Computed properties of TiCuFeAl (F-43m)

TiCuFeAl was built from TiRuFeAl (F-43m) by replacing Ru by Cu.

PBEsol: plane-wave DFT (our DFT code), gave the structure
HSE06: hybrid DFT (our DFT code), relaxed for itself
PET-OMat-S: machine-learned potential, relaxed for itself
r2SCAN: meta-GGA DFT (VASP), relaxed for itself

Computing times, on virtual CPUs of a shared AMD EPYC server
Method | k-points | One run
PBEsol (our DFT code) | 11×11×11 | 18 s on 1 CPU
r2SCAN (VASP) | 11×11×11 | not given
HSE06 (our DFT code) | 9×9×9 | 40 s on 4 CPUs
PET-OMat-S | n/a | under 1 s on 1 CPU
PBEsol+DMFT (w2dynamics) | 18×18×18 | not given
One run is the wall time to compute the 4-atom cell from scratch, at fixed geometry with those k-points, plus any analysis of its bands, orbitals and charges, which differs between methods. DMFT's k-points and times are for primitive cells, which can have fewer atoms, and one run covers its bands and all the iterations of its loop.

The properties listed below are for a state with no moment on Fe. HSE06 tends to make a metal's bands too wide and its moments too large, so a GGA is often nearer to measurement. The density of states is a broadened average over interpolated bands, and can be 20% or more from the value at the Fermi level itself.

The crystal is cubic (F-43m). Its primitive cell in POSCAR format:
TiCuFeAl
1.0
0 2.9282 2.9282
2.9282 0 2.9282
2.9282 2.9282 0
Al Ti Fe Cu
1 1 1 1
Direct
0.5 0.5 0.5
0 0 0
0.75 0.75 0.75
0.25 0.25 0.25

At 0 K, PBEsol finds no imaginary vibration at the zone centre.

Property | Method and value
Formation energy (eV/atom) | PBEsol gives −0.334, HSE06 gives −0.001, PET-OMat-S gives −0.304, r2SCAN gives −0.220
Volume per atom (Å³) | PBEsol gives 12.55, HSE06 gives 12.72, PET-OMat-S gives 13.08, r2SCAN gives 12.72
Bulk modulus (GPa) | PBEsol gives 175, HSE06 gives 170, PET-OMat-S gives 132, r2SCAN gives 174
Density of states at E_F (states/eV per atom) | PBEsol gives 0.78, HSE06 gives 0.57, r2SCAN gives 0.75
Shear modulus (GPa) | PBEsol gives 68, HSE06 gives 66, PET-OMat-S gives 55, r2SCAN gives 75
Debye temperature from elasticity (K) | PBEsol gives 469, HSE06 gives 461, PET-OMat-S gives 423, r2SCAN gives 491
Highest phonon at Γ (cm⁻¹) | PBEsol gives 325, HSE06 gives 319, PET-OMat-S gives 305, r2SCAN gives 327

It has no band gap in PBEsol, and the states at the Fermi level are mainly Fe d and Ti d. It has none in HSE06 either. Dynamical mean-field theory (PBEsol+DMFT in w2dynamics; U = 6.6 eV and J = 0.82 eV on Fe d; U = 3.7 eV and J = 0.57 eV on Ti d) describes the paramagnet at 600 K. Such results depend on U and J. The paramagnet is a Fermi liquid. It has a mass enhancement of 1.6 and no large unscreened d moment.